Relaxed structures from a DFT study of interstitial Pt in ZnInGaO4 (R3m)

They can include metastable forms and reference structures, such as a clean host or a free molecule. Learned potentials proposed many of the starting structures, and made any amorphous part.

A periodic cell (Ga9In9O36PtZn9, charge +4), relaxed in r2SCAN:
64
Lattice="-4.966 -8.6013 0 4.966 -8.6013 0 -1.6553 -4.7785 8.5883" pbc="T T T"
Zn 0.015 -11.484 0
Zn -1.694 -13.949 0.202
Zn -4.632 -8.77 0.211
Zn 1.306 -8.78 0.204
O -0.14 -15.361 0.429
O 3.304 -9.405 0.432
O 1.758 -6.753 0.41
O -1.677 -6.705 0.549
O 1.634 -12.413 0.565
O -0.004 -3.807 0.55
O -1.671 -12.187 0.677
O -3.128 -9.672 0.702
O -0.214 -9.672 0.677
O 0.002 -17.204 2.434
O 1.588 -14.375 2.425
O -1.672 -14.311 2.394
O 3.307 -11.396 2.434
O 1.622 -8.607 2.392
O 0.043 -5.764 2.379
Ga 1.644 -12.422 2.517
Ga -1.655 -6.692 2.512
Ga -0.003 -3.829 2.512
Ga -0.049 -15.301 2.582
Ga -1.684 -12.378 2.629
Ga -0.059 -9.565 2.629
Ga 3.295 -9.513 2.576
Ga 1.66 -6.698 2.561
O -3.343 -11.482 2.672
O -0.007 -11.472 2.705
Ga -3.279 -9.581 2.656
O -1.664 -8.576 2.666
O -1.704 -18.105 4.508
O -3.298 -15.305 4.46
O -0.075 -15.278 4.509
O -5.015 -12.495 4.48
O 1.7 -12.456 4.473
O -1.627 -6.62 4.478
O -1.674 -12.516 4.554
O -3.356 -9.535 4.56
O 0.064 -9.504 4.553
In 1.647 -14.39 5.425
In -0.043 -11.451 5.385
In 3.35 -11.441 5.422
In 0.021 -5.755 5.512
In -0.012 -17.198 5.636
In -1.71 -14.364 5.581
In -3.335 -11.472 5.57
In -1.669 -8.584 5.569
In 1.648 -8.548 5.579
O -1.684 -16.236 6.646
O -3.351 -13.402 6.62
O -5.021 -10.536 6.618
O -1.639 -10.526 6.588
O -3.32 -7.591 6.619
O -0.006 -7.611 6.619
O 0.165 -13.278 6.745
O 1.642 -10.713 6.743
O -1.828 -4.68 6.771
Pt 1.644 -12.42 7.867
Zn -1.708 -10.49 8.541
Zn -3.337 -13.352 8.566
Zn -4.963 -10.506 8.575
Zn -3.316 -7.654 8.573
Zn -0.049 -7.643 8.561

A periodic cell (Ga9In9O36PtZn9, charge +3, atomic moments summing to 1 μB), relaxed in r2SCAN:
64
Lattice="-4.966 -8.6013 0 4.966 -8.6013 0 -1.6553 -4.7785 8.5883" pbc="T T T"
Zn 0.018 -11.466 0
Zn -1.667 -13.916 0.117
Zn -4.799 -8.899 0.228
Zn 1.46 -8.898 0.232
O -0.131 -15.343 0.446
O 1.76 -6.733 0.426
O -1.678 -6.68 0.549
O 1.613 -12.452 0.58
O 3.296 -9.7 0.584
O -0.18 -9.63 0.649
O 0.011 -3.84 0.568
O -1.673 -12.169 0.673
O -3.172 -9.639 0.67
O -0.009 -17.211 2.434
O -1.664 -14.288 2.394
O 1.641 -8.611 2.408
O 0.048 -5.779 2.407
O 1.59 -14.381 2.468
Ga 1.631 -12.446 2.542
Ga -1.658 -6.681 2.513
Ga 1.685 -6.701 2.537
Ga 0.001 -3.856 2.539
Ga -0.057 -15.306 2.556
Ga -1.674 -12.366 2.624
O 3.303 -11.503 2.568
Ga -3.288 -9.57 2.631
Ga 3.3 -9.595 2.576
Ga -0.058 -9.547 2.603
O -1.676 -8.566 2.618
O -3.346 -11.476 2.654
O 0.003 -11.455 2.663
O -1.681 -18.094 4.483
O -3.284 -15.28 4.456
O -0.076 -15.273 4.497
O -4.996 -12.484 4.511
O 1.652 -12.438 4.509
O -3.348 -9.53 4.539
O 0.028 -9.472 4.516
O -1.63 -6.61 4.479
O -1.655 -12.473 4.551
In 1.638 -14.377 5.439
In -0.031 -11.399 5.434
In 3.325 -11.422 5.431
In 0.024 -5.734 5.532
In -0.018 -17.192 5.606
In -1.69 -14.326 5.591
In -3.331 -11.459 5.57
In -1.671 -8.569 5.555
In 1.651 -8.53 5.561
O -1.664 -16.203 6.642
O -3.336 -13.379 6.629
O -5.018 -10.522 6.604
O -1.647 -10.5 6.593
O 1.651 -10.447 6.642
O -3.326 -7.607 6.603
O -0.021 -7.585 6.617
O 0.137 -13.286 6.737
O -1.831 -4.684 6.753
Pt 1.641 -12.38 7.851
Zn -1.668 -10.528 8.55
Zn -0.024 -19.141 8.558
Zn -3.344 -13.34 8.577
Zn -3.322 -7.78 8.552
Zn -0.054 -7.638 8.564

A periodic cell (Ga9In9O36PtZn9, charge +3, atomic moments summing to 0.9 μB), relaxed in r2SCAN:
64
Lattice="-4.966 -8.6013 0 4.966 -8.6013 0 -1.6553 -4.7785 8.5883" pbc="T T T"
Zn 3.312 -5.764 0
Zn -1.652 -2.895 0.017
Zn 1.503 -14.235 0.082
Zn 0.19 -5.665 0.105
Pt -1.593 -9.151 0.23
O -0.007 -15.329 0.549
O -3.475 -9.6 0.528
O -1.674 -12.457 0.579
O 1.656 -12.4 0.594
O 0.247 -9.607 0.594
O 3.305 -9.606 0.593
O 1.699 -6.772 0.586
O -1.646 -6.331 0.614
O 0.058 -3.788 0.57
O -1.611 -8.75 2.24
O -0.037 -17.228 2.472
O -1.642 -14.389 2.504
Ga -1.611 -12.498 2.503
O 0.01 -11.512 2.508
O 3.332 -11.528 2.514
Ga -3.396 -9.543 2.522
Ga -1.636 -6.686 2.51
O 0.062 -5.793 2.513
Ga -0.018 -3.896 2.502
Ga -0.008 -15.335 2.556
O 1.637 -14.385 2.557
Ga 1.674 -12.471 2.564
O -3.301 -11.467 2.633
Ga 3.327 -9.627 2.57
Ga 1.697 -6.758 2.574
Ga 0.105 -9.649 2.667
O 1.695 -8.664 2.656
O -3.258 -9.424 4.415
O -1.631 -6.848 4.415
O -1.568 -18.27 4.533
O 0.005 -15.389 4.493
O -3.281 -15.337 4.519
O -4.963 -12.549 4.472
O -1.621 -12.541 4.468
O 1.669 -12.474 4.492
O -0.068 -9.642 4.548
In -3.29 -11.416 4.917
In -1.613 -14.452 5.548
In 1.669 -14.421 5.472
In 1.688 -8.686 5.53
In -0.01 -5.857 5.507
In 0.017 -17.255 5.618
In 0.018 -11.564 5.585
In 3.321 -11.562 5.579
In -1.651 -8.662 5.671
O -1.644 -16.348 6.64
O 0.007 -13.463 6.588
O -4.801 -10.696 6.602
O -1.78 -10.699 6.63
O 1.659 -10.58 6.628
O -3.296 -7.701 6.641
O 0.021 -7.734 6.599
O -1.638 -4.888 6.579
O -3.298 -13.681 6.798
Zn -3.311 -11.808 7.441
Zn 0.143 -13.375 8.503
Zn 3.177 -13.362 8.52
Zn 0.03 -7.718 8.517
Zn -1.649 -16.346 8.58

A periodic cell (Ga9In9O36PtZn9, charge +3, atomic moments summing to 0.9 μB), relaxed in r2SCAN:
64
Lattice="-4.966 -8.6013 0 4.966 -8.6013 0 -1.6553 -4.7785 8.5883" pbc="T T T"
Zn -0.064 -11.401 0.034
Zn 3.226 -5.691 0.032
O 3.402 -9.593 0.119
Zn -4.707 -8.466 0.25
Zn -1.627 -3.131 0.251
O -0.017 -9.466 0.548
O -1.696 -6.658 0.471
O 1.578 -6.704 0.548
O 0.006 -15.188 0.568
O 1.587 -12.46 0.57
O -1.691 -12.39 0.553
O -3.16 -9.579 0.643
O 0.104 -3.93 0.644
O 1.783 -8.66 2.346
Ga -1.68 -6.665 2.329
O -0.038 -17.245 2.359
O -1.715 -14.32 2.43
O -0.028 -11.405 2.429
O 3.344 -11.385 2.359
Ga -0.106 -15.301 2.461
Ga -1.67 -12.4 2.501
Ga 1.63 -12.302 2.462
Ga 0.035 -9.5 2.497
Ga 1.633 -6.728 2.498
O -3.316 -11.452 2.634
Ga -3.264 -9.552 2.572
Ga 0.031 -3.846 2.572
O 1.651 -14.319 2.679
O -1.628 -8.479 2.713
O -0.084 -5.8 2.713
Ga 3.344 -9.556 2.754
O -3.265 -15.376 4.434
O -0.176 -15.44 4.38
O -1.594 -12.445 4.43
O 1.711 -12.178 4.38
O 0.108 -9.534 4.433
O -5.042 -12.41 4.48
O -3.351 -9.478 4.48
O -1.632 -18.155 4.587
In 1.292 -14.113 4.878
O -1.821 -6.581 4.977
In -3.299 -11.46 5.441
In -1.583 -8.674 5.427
In 0.112 -5.742 5.426
In -1.704 -14.335 5.562
In -0.012 -11.406 5.561
In -0.005 -17.201 5.653
In 3.321 -11.44 5.651
In 1.687 -8.606 5.658
O -0.026 -13.351 6.484
O -3.313 -13.348 6.537
O -1.672 -10.506 6.538
O -4.92 -10.523 6.58
O 0.034 -7.653 6.583
O -1.629 -16.207 6.66
O 1.647 -10.536 6.659
O -3.29 -7.969 6.834
O -1.346 -4.611 6.833
Pt -2.454 -6.211 6.962
Zn -0.027 -19.081 8.485
Zn -3.286 -13.361 8.469
Zn -0.008 -13.365 8.497
Zn -1.653 -10.53 8.47
Zn -0.001 -7.636 8.544

A periodic cell (Ga9In9O36PtZn9, charge +2), relaxed in r2SCAN:
64
Lattice="-4.966 -8.6013 0 4.966 -8.6013 0 -1.6553 -4.7785 8.5883" pbc="T T T"
Zn -0.023 -11.451 0.011
Zn 1.577 -14.301 0.062
Zn 3.253 -11.413 0.064
O -3.203 -9.614 0.147
Zn -3.312 -11.69 0.258
Zn -1.461 -8.482 0.254
O 1.615 -6.663 0.547
O -0.064 -15.321 0.582
O 1.616 -12.395 0.582
O 3.311 -9.479 0.583
O -1.65 -6.577 0.621
O -0.089 -3.882 0.624
O -1.575 -12.53 0.67
O 0.136 -9.567 0.668
O 0.119 -17.265 2.404
O -3.29 -11.399 2.398
O -1.701 -8.646 2.397
Ga 1.632 -6.672 2.427
Ga -0.024 -15.331 2.536
O 1.589 -14.322 2.484
Ga 1.63 -12.403 2.528
O 3.271 -11.409 2.481
Ga 3.338 -9.508 2.537
Ga -1.762 -6.705 2.5
Ga -0.037 -3.717 2.501
Ga -1.631 -12.452 2.593
O -0.011 -11.457 2.623
Ga 0.039 -9.557 2.59
O -1.723 -14.399 2.708
O 1.68 -8.504 2.712
O -0.012 -5.724 2.733
Ga -3.279 -9.57 2.775
O -4.925 -12.186 4.417
O -1.838 -6.841 4.417
O -1.574 -18.132 4.48
O 0.021 -15.369 4.479
O -1.717 -12.41 4.497
O 1.694 -12.441 4.46
O -0.044 -9.504 4.496
O -3.29 -9.565 4.617
O -3.426 -15.22 4.902
In -0.356 -5.528 4.935
In -1.559 -14.331 5.521
In 0.002 -11.464 5.485
In 1.7 -8.679 5.516
In 1.596 -14.341 5.587
In 3.289 -11.407 5.591
In 0.025 -17.212 5.682
In -3.301 -11.455 5.691
In -1.658 -8.61 5.694
O -1.706 -4.744 6.513
O -1.607 -16.27 6.641
O 0.015 -13.345 6.594
O -1.612 -10.535 6.625
O 1.636 -10.534 6.592
O -4.983 -10.535 6.69
O -3.294 -7.612 6.691
Pt -4.054 -14.862 6.935
O -2.958 -13.177 6.863
O 0.005 -8.052 6.866
Zn 0.029 -13.358 8.532
Zn -1.673 -10.5 8.531
Zn 1.653 -10.539 8.531
Zn -1.626 -4.789 8.522

A periodic cell (Ga9In9O36PtZn9, charge +3, atomic moments summing to 0.9 μB), relaxed in r2SCAN:
64
Lattice="-4.966 -8.6013 0 4.966 -8.6013 0 -1.6553 -4.7785 8.5883" pbc="T T T"
Zn 1.572 -14.298 0.066
Zn 3.243 -11.408 0.068
O -3.221 -9.604 0.15
Zn -3.286 -11.743 0.284
Zn -1.402 -8.478 0.285
O 1.617 -6.664 0.501
O -0.076 -15.311 0.582
O 1.617 -12.397 0.587
O 3.294 -9.474 0.582
O -1.653 -6.599 0.606
O -0.073 -3.866 0.607
O -1.555 -12.536 0.681
O 0.15 -9.581 0.681
O 0.123 -17.268 2.38
O -3.283 -11.397 2.394
O -1.699 -8.655 2.394
Ga 1.63 -6.671 2.361
Ga -0.022 -15.334 2.531
O 1.595 -14.326 2.469
Ga 1.635 -12.407 2.536
O 3.278 -11.412 2.47
Ga 3.342 -9.507 2.531
Ga -1.765 -6.711 2.499
Ga -0.033 -3.711 2.5
Ga -1.628 -12.453 2.61
Ga 0.043 -9.559 2.611
O -1.74 -14.407 2.745
O -0.011 -11.458 2.66
O 1.678 -8.485 2.745
O -0.008 -5.727 2.713
Ga -3.284 -9.568 2.786
O -4.914 -12.187 4.416
O -1.834 -6.849 4.416
O -1.55 -18.141 4.469
O 0.042 -15.385 4.469
O -1.734 -12.416 4.518
O 1.707 -12.45 4.467
O -0.043 -9.486 4.519
O -3.292 -9.564 4.62
In -0.367 -5.52 4.913
O -3.479 -15.19 5.008
In -1.546 -14.351 5.463
In 0.005 -11.467 5.484
In 1.727 -8.681 5.464
In 1.602 -14.343 5.595
In 3.295 -11.413 5.594
In 0.029 -17.215 5.695
In -3.305 -11.449 5.689
In -1.667 -8.611 5.69
O -1.686 -4.757 6.518
O -1.623 -16.26 6.622
O -0.006 -13.357 6.571
O -1.615 -10.532 6.623
O 1.637 -10.513 6.571
O -4.979 -10.542 6.695
O -3.288 -7.613 6.696
O -3.006 -13.221 6.867
O 0.018 -7.98 6.867
Pt -4.108 -14.826 6.996
Zn 0.024 -13.369 8.502
Zn 3.301 -13.37 8.53
Zn -1.686 -10.492 8.529
Zn 1.662 -10.532 8.503
Zn -1.661 -16.238 8.587

A periodic cell (Ga9In9O36PtZn9, charge +3, atomic moments summing to 1 μB), relaxed in r2SCAN:
64
Lattice="-4.966 -8.6013 0 4.966 -8.6013 0 -1.6553 -4.7785 8.5883" pbc="T T T"
Zn -3.308 -11.467 0.015
Zn -4.786 -8.533 0.054
Zn -1.621 -3.058 0.052
Pt 1.188 -8.325 0.271
O -0.075 -9.751 0.541
O -1.684 -6.671 0.526
O 1.79 -6.517 0.546
O 0.056 -15.254 0.552
O 1.655 -12.488 0.554
O -1.673 -12.411 0.582
O 3.607 -9.728 0.601
O -3.277 -9.584 0.579
O 0.043 -3.835 0.581
O 1.539 -8.529 2.279
O -1.642 -8.628 2.411
Ga -1.581 -6.73 2.443
O 0.032 -5.728 2.411
O 0.011 -17.163 2.542
Ga -0.025 -15.277 2.495
O -1.64 -14.303 2.507
Ga 1.635 -12.402 2.495
O -0.018 -11.49 2.502
O 3.287 -11.49 2.547
Ga 3.341 -9.569 2.5
O 1.695 -14.354 2.641
Ga -1.68 -12.406 2.555
O -3.332 -11.452 2.59
Ga -0.079 -9.627 2.638
Ga -3.316 -9.549 2.552
Ga 1.68 -6.58 2.64
Ga -0.006 -3.817 2.553
O 3.203 -9.489 4.402
O -1.494 -6.778 4.394
O -3.334 -15.296 4.508
O -0.083 -15.231 4.472
O -5.036 -12.468 4.504
O -1.666 -12.413 4.513
O 1.565 -12.371 4.469
O -3.304 -9.467 4.504
O -0.002 -9.529 4.506
In 1.758 -14.386 4.898
In -0.053 -17.16 5.484
In -3.353 -11.439 5.507
In 3.254 -11.435 5.482
In -1.726 -14.307 5.574
In -0.056 -11.414 5.573
In -1.667 -8.575 5.617
In 1.619 -8.576 5.606
In -0.025 -5.726 5.62
O -5.033 -10.468 6.527
O -1.664 -16.23 6.602
O -3.379 -13.34 6.627
O -1.719 -10.464 6.626
O 1.641 -10.506 6.599
O -0.036 -7.618 6.645
O -3.378 -7.438 6.595
O -1.872 -4.82 6.591
O -0.262 -13.223 6.824
Zn 1.353 -14.167 7.417
Zn -3.177 -19.026 8.529
Zn -1.661 -16.399 8.533
Zn -4.937 -10.528 8.462
Zn -3.355 -13.374 8.578
Zn -1.681 -10.473 8.578

A periodic cell (Ga25In25O100PtZn25, charge +3, atomic moments summing to 1 μB), relaxed in r2SCAN:
176
Lattice="-8.2766 -4.7785 8.5883 0 9.557 8.5883 -8.2766 4.7785 -8.5883" pbc="T T T"
Ga -9.937 3.811 -6.063
Ga -6.638 3.854 -6.056
Ga -8.27 6.679 -6.052
O -8.293 4.78 -6.04
O -9.962 3.801 -4.115
O -6.664 3.859 -4.069
O -8.262 6.658 -4.066
In -4.97 4.741 -3.146
In -8.339 4.754 -3.066
In -6.656 7.718 -3.143
In -13.246 1.917 -3.042
In -9.944 1.901 -3.05
In -6.639 1.898 -3.041
In -3.298 1.898 -3.042
In -11.605 4.769 -3.037
In -9.948 7.646 -3.028
In -8.289 10.554 -3.041
O -11.588 2.865 -1.974
O -8.276 2.879 -1.982
O -4.968 2.867 -2.007
O -9.919 5.727 -1.975
O -8.269 8.618 -2.004
O -6.463 5.83 -1.837
Pt -4.973 6.74 -0.722
Zn -4.966 2.723 -0.054
Zn -13.244 0.038 -0.025
Zn -8.329 2.762 -0.03
Zn -11.602 2.868 -0.017
Zn -10.015 5.741 -0.02
Zn -11.587 8.604 0.009
Zn -8.287 8.613 -0.047
Zn -9.924 11.463 0.011
Zn -6.83 5.406 0.206
Zn -3.103 5.407 0.198
O -6.506 7.612 0.425
O -9.907 7.636 0.543
O -8.235 10.512 0.549
O -13.246 1.927 0.591
O -9.975 1.896 0.582
O -6.648 1.903 0.564
O -3.284 1.904 0.564
O -8.473 4.647 0.612
O -4.967 4.645 0.566
O -11.619 4.766 0.571
O -6.644 5.711 2.381
O -3.292 5.711 2.383
O -8.208 8.573 2.409
O -4.969 8.666 2.378
Ga -8.273 -0.969 2.524
Ga -4.966 -0.961 2.529
Ga -11.573 -0.925 2.531
O -6.623 -0.008 2.503
O -3.31 -0.008 2.505
Ga -13.244 1.926 2.533
Ga -9.941 1.9 2.535
Ga -6.629 1.893 2.543
Ga -3.304 1.894 2.542
O -4.967 2.842 2.524
Ga -14.887 4.798 2.521
Ga -11.604 4.798 2.52
O -9.951 5.747 2.546
O -13.244 5.758 2.523
Ga -13.246 7.666 2.513
Ga -9.913 7.652 2.519
O -11.569 8.599 2.488
Ga -11.583 10.511 2.522
Ga -8.264 10.507 2.525
O -9.916 11.453 2.495
O -13.243 0.011 2.603
O -9.916 0.001 2.55
O -8.291 2.837 2.583
O -1.644 2.839 2.581
O -14.902 2.88 2.587
O -11.585 2.88 2.585
Ga -8.344 4.741 2.591
Ga -4.967 4.734 2.584
Ga -1.593 4.743 2.59
Ga -6.585 7.633 2.553
Ga -3.352 7.632 2.554
Ga -4.967 10.615 2.595
O -6.644 11.514 2.586
O -8.249 -0.979 4.471
O -4.969 -0.96 4.474
O -11.551 -0.918 4.518
O -13.246 1.941 4.521
O -9.954 1.879 4.522
O -6.62 1.905 4.496
O -3.317 1.905 4.495
O -14.889 4.841 4.482
O -11.604 4.839 4.482
O -8.261 4.795 4.5
O -4.968 4.802 4.482
O -1.677 4.796 4.501
O -6.587 7.624 4.466
O -3.351 7.624 4.466
O -13.246 7.707 4.458
O -9.9 7.682 4.463
O -11.592 10.525 4.465
O -8.281 10.482 4.473
O -4.968 10.496 4.502
In -11.561 2.939 5.447
In -8.269 -2.878 5.538
In -9.872 -0.026 5.514
In -13.246 5.829 5.507
In -9.927 5.774 5.547
In -14.91 8.636 5.53
In -11.582 8.636 5.531
In -6.609 -0.011 5.551
In -8.267 2.866 5.56
In -4.969 2.858 5.57
In -6.617 5.737 5.611
In -3.32 5.737 5.612
In -8.27 8.601 5.572
In -4.969 8.593 5.606
In -1.669 8.602 5.571
O -9.937 -1.898 6.603
O -6.628 -1.914 6.614
O -8.297 0.947 6.612
O -4.969 0.949 6.621
O -9.947 3.837 6.586
O -6.622 3.818 6.623
O -3.316 3.818 6.624
O -13.248 3.911 6.642
O -14.906 6.73 6.597
O -11.585 6.728 6.598
O -8.279 6.7 6.625
O -4.968 6.69 6.645
O -1.658 6.702 6.625
O -13.247 9.57 6.607
O -9.931 9.567 6.614
O -6.626 9.556 6.625
O -3.311 9.557 6.624
O -11.758 1.054 6.752
Zn -9.931 3.833 8.543
Zn -14.963 6.813 8.549
Zn -11.526 6.812 8.55
Zn -9.881 -2.014 8.556
Zn -6.612 -1.911 8.57
Zn -8.198 0.963 8.567
Zn -4.971 0.971 8.581
Zn -6.632 3.828 8.596
Zn -8.289 6.683 8.599
Zn -4.967 6.685 8.622
Zn -6.63 9.527 8.599
Zn -3.303 9.528 8.598
Zn -9.929 9.563 8.572
Zn -13.252 4.282 8.69
O -11.715 2.831 9.013
O -8.31 2.857 9.13
O -4.972 2.876 9.141
O -9.978 5.732 9.138
O -6.636 5.735 9.141
O -3.299 5.734 9.141
O -8.296 8.596 9.149
O -4.966 8.606 9.146
O -1.639 8.596 9.149
O -8.238 -2.882 9.171
O -9.739 -0.13 9.2
O -6.597 -0.014 9.16
O -13.245 6.048 9.218
O -14.895 8.671 9.171
O -11.594 8.671 9.172
O -10.006 3.793 10.996
O -8.262 0.97 11.133
Ga -8.3 2.875 11.105
O -6.644 3.821 11.076
Ga -9.947 5.729 11.113
Ga -6.627 5.733 11.11
O -8.295 6.674 11.081
O -4.966 6.684 11.077
O -11.567 6.735 11.174
O -8.316 2.904 13.05
O -9.933 5.703 13.06
O -6.622 5.747 13.052
O -8.285 4.79 15.201
Zn -8.284 4.785 17.161

A periodic cell (Ga25In25O100PtZn25, charge +3, atomic moments summing to 0.9 μB), relaxed in r2SCAN:
176
Lattice="-8.2766 -4.7785 8.5883 0 9.557 8.5883 -8.2766 4.7785 -8.5883" pbc="T T T"
Ga -9.931 3.808 -6.064
Ga -6.66 3.811 -6.131
O -8.283 4.779 -6.075
Ga -8.27 6.687 -6.063
O -9.945 3.816 -4.113
O -6.688 3.837 -4.129
O -8.259 6.68 -4.091
In -13.243 1.905 -3.062
In -9.943 1.897 -3.074
In -8.344 4.777 -3.052
In -6.654 7.705 -3.052
In -6.629 1.914 -3.041
In -3.275 1.894 -3.002
In -11.611 4.77 -3.044
In -9.947 7.655 -3.039
In -8.281 10.538 -3.045
O -11.585 2.855 -1.995
O -8.27 2.866 -2.001
O -4.996 3.039 -1.981
O -9.962 5.74 -1.975
O -8.297 8.626 -1.975
O -6.826 5.853 -1.802
Zn -5.201 4.911 -1.171
Zn -8.29 2.69 -0.067
Zn -11.593 2.853 -0.044
Zn -10.046 5.756 -0.027
Zn -8.352 8.69 -0.027
Zn -4.902 2.612 0.074
Pt -7.07 5.993 0.232
O -13.242 1.879 0.543
O -8.379 4.594 0.533
O -9.939 7.651 0.546
O -6.513 7.826 0.534
O -3.223 1.831 0.571
O -9.955 1.892 0.553
O -6.626 1.87 0.553
O -4.609 4.572 0.598
O -11.615 4.745 0.559
O -8.261 10.555 0.559
O -6.734 5.798 2.241
Ga -11.514 -0.998 2.418
O -9.927 5.716 2.449
O -8.258 8.606 2.449
Ga -8.261 -0.968 2.531
Ga -4.959 -0.972 2.529
O -9.907 -0.005 2.47
O -6.614 -0.015 2.502
O -3.304 -0.026 2.518
Ga -9.949 1.883 2.53
Ga -6.626 1.881 2.548
Ga -3.279 1.876 2.546
Ga -13.251 1.952 2.457
O -8.295 2.826 2.531
O -4.963 2.814 2.508
O -14.901 2.873 2.512
O -11.587 2.854 2.524
O -1.642 2.86 2.532
Ga -4.89 4.734 2.495
Ga -14.885 4.786 2.524
Ga -11.597 4.771 2.526
Ga -1.609 4.77 2.545
O -13.231 5.732 2.523
O -3.264 5.758 2.508
Ga -13.23 7.644 2.522
Ga -9.927 7.643 2.522
Ga -3.288 7.666 2.548
O -11.57 8.592 2.513
O -4.941 8.638 2.531
Ga -11.58 10.503 2.522
Ga -8.275 10.525 2.526
Ga -4.951 10.542 2.53
O -9.925 11.459 2.524
O -6.61 11.476 2.524
O -13.209 -0.019 2.626
Ga -8.355 4.706 2.619
Ga -6.598 7.75 2.619
O -11.421 -1.052 4.399
O -5.037 4.819 4.395
O -8.271 -0.957 4.48
O -4.972 -0.962 4.473
O -9.972 1.869 4.509
O -6.639 1.907 4.483
O -3.311 1.911 4.481
O -13.288 1.964 4.458
O -14.9 4.794 4.475
O -11.56 4.774 4.472
O -8.246 4.783 4.495
O -1.655 4.78 4.48
O -13.234 7.648 4.465
O -9.896 7.624 4.458
O -6.611 7.617 4.495
O -3.316 7.664 4.483
O -11.586 10.503 4.465
O -8.259 10.491 4.472
O -4.95 10.568 4.509
In -13.137 -0.06 4.887
In -8.261 -2.877 5.535
In -11.593 2.872 5.547
In -4.976 2.866 5.526
In -3.315 5.743 5.526
In -13.236 5.751 5.514
In -14.893 8.605 5.526
In -11.577 8.595 5.514
In -9.899 -0.022 5.587
In -6.616 -0.014 5.553
In -8.276 2.849 5.575
In -9.929 5.735 5.573
In -6.613 5.729 5.635
In -8.277 8.597 5.573
In -4.95 8.609 5.575
In -1.641 8.603 5.552
O -9.931 -1.913 6.629
O -6.618 -1.92 6.605
O -11.753 0.895 6.606
O -8.284 0.949 6.627
O -4.975 0.96 6.601
O -13.239 3.818 6.587
O -9.933 3.804 6.611
O -6.613 3.81 6.615
O -3.344 3.843 6.579
O -14.887 6.693 6.593
O -11.584 6.688 6.593
O -8.277 6.69 6.622
O -4.951 6.689 6.614
O -1.663 6.696 6.601
O -13.232 9.55 6.572
O -9.929 9.553 6.593
O -6.606 9.566 6.61
O -3.309 9.566 6.627
Zn -13.097 3.924 8.52
Zn -14.888 6.703 8.544
Zn -11.564 6.684 8.55
Zn -13.238 9.555 8.502
Zn -9.889 -1.936 8.592
Zn -6.622 -1.914 8.559
Zn -8.196 0.965 8.594
Zn -4.966 0.957 8.563
Zn -9.87 3.85 8.585
Zn -6.593 3.818 8.593
Zn -3.326 3.832 8.556
Zn -8.26 6.68 8.596
Zn -4.947 6.669 8.592
Zn -1.657 6.689 8.563
Zn -9.915 9.539 8.55
Zn -6.614 9.49 8.584
Zn -3.277 9.484 8.593
Zn -11.336 1.028 8.663
O -6.585 -0.019 9.149
O -11.555 2.893 9.141
O -8.255 2.866 9.143
O -4.946 2.854 9.144
O -9.923 5.74 9.138
O -6.609 5.728 9.137
O -3.289 5.724 9.143
O -13.237 5.765 9.142
O -14.869 8.618 9.132
O -11.598 8.608 9.1
O -8.277 8.59 9.139
O -4.953 8.585 9.143
O -1.62 8.579 9.149
O -8.249 -2.884 9.153
O -9.819 -0.034 9.158
O -8.25 0.964 11.104
Ga -8.259 2.87 11.117
O -9.916 3.824 11.089
O -6.606 3.819 11.087
Ga -9.914 5.727 11.119
Ga -6.611 5.729 11.111
O -11.57 6.672 11.058
O -8.268 6.685 11.091
O -4.955 6.68 11.087
O -8.274 2.876 13.06
O -9.929 5.729 13.068
O -6.618 5.732 13.053
O -8.268 4.779 15.193
Zn -8.275 4.78 17.147

A periodic cell (Ga9In9O36PtZn9, charge +2), relaxed in r2SCAN:
64
Lattice="-4.966 -8.6013 0 4.966 -8.6013 0 -1.6553 -4.7785 8.5883" pbc="T T T"
Zn -1.452 -8.539 0.028
Zn 1.699 -3.078 0.025
Pt 4.454 -8.306 0.244
O 0.184 -15.055 0.547
O 3.204 -9.841 0.546
O -1.583 -6.659 0.538
O 1.643 -6.687 0.511
O 0.008 -3.906 0.538
O -1.603 -12.465 0.552
O 1.649 -12.423 0.562
O -2.955 -9.766 0.588
O 0.061 -9.588 0.552
O -0.108 -17.14 2.24
O -1.632 -14.328 2.438
O 1.663 -8.628 2.437
Ga 1.735 -6.738 2.428
Ga -1.662 -12.427 2.519
Ga 1.636 -12.415 2.523
O -3.335 -11.503 2.522
Ga -3.288 -9.571 2.457
Ga -0.001 -9.552 2.519
O -1.638 -8.564 2.52
Ga -1.667 -6.679 2.479
Ga -0.015 -3.82 2.478
Ga 0.039 -15.182 2.554
O 1.699 -14.301 2.552
O -0.022 -11.457 2.558
O 3.302 -11.527 2.551
Ga 3.238 -9.649 2.554
O 0.048 -5.763 2.639
O -3.156 -15.382 4.391
O -3.399 -9.506 4.363
O -1.661 -18.136 4.453
O -0.025 -15.299 4.453
O -1.722 -12.459 4.482
O -5.037 -12.382 4.46
O 1.618 -12.405 4.49
O -0.004 -9.484 4.482
O -1.729 -6.65 4.46
In 0.096 -5.79 4.94
In -0.034 -17.184 5.54
In 1.581 -14.312 5.537
In -3.361 -11.444 5.472
In -0.043 -11.446 5.506
In 3.253 -11.418 5.538
In -1.702 -8.571 5.471
In -1.681 -14.331 5.591
In 1.639 -8.583 5.589
O -4.973 -10.497 6.549
O -1.719 -10.475 6.521
O -3.328 -7.649 6.548
O -1.681 -16.233 6.614
O -3.528 -13.419 6.592
O -0.077 -13.354 6.599
O 1.593 -10.461 6.597
O -0.076 -7.438 6.592
O 3.025 -13.216 6.764
Zn -5.32 -14.132 7.468
Zn -1.608 -10.544 8.457
Zn -4.816 -10.437 8.485
Zn -3.304 -7.822 8.483
Zn -3.279 -19.127 8.556
Zn -1.645 -16.257 8.579
Zn 0.031 -13.41 8.559
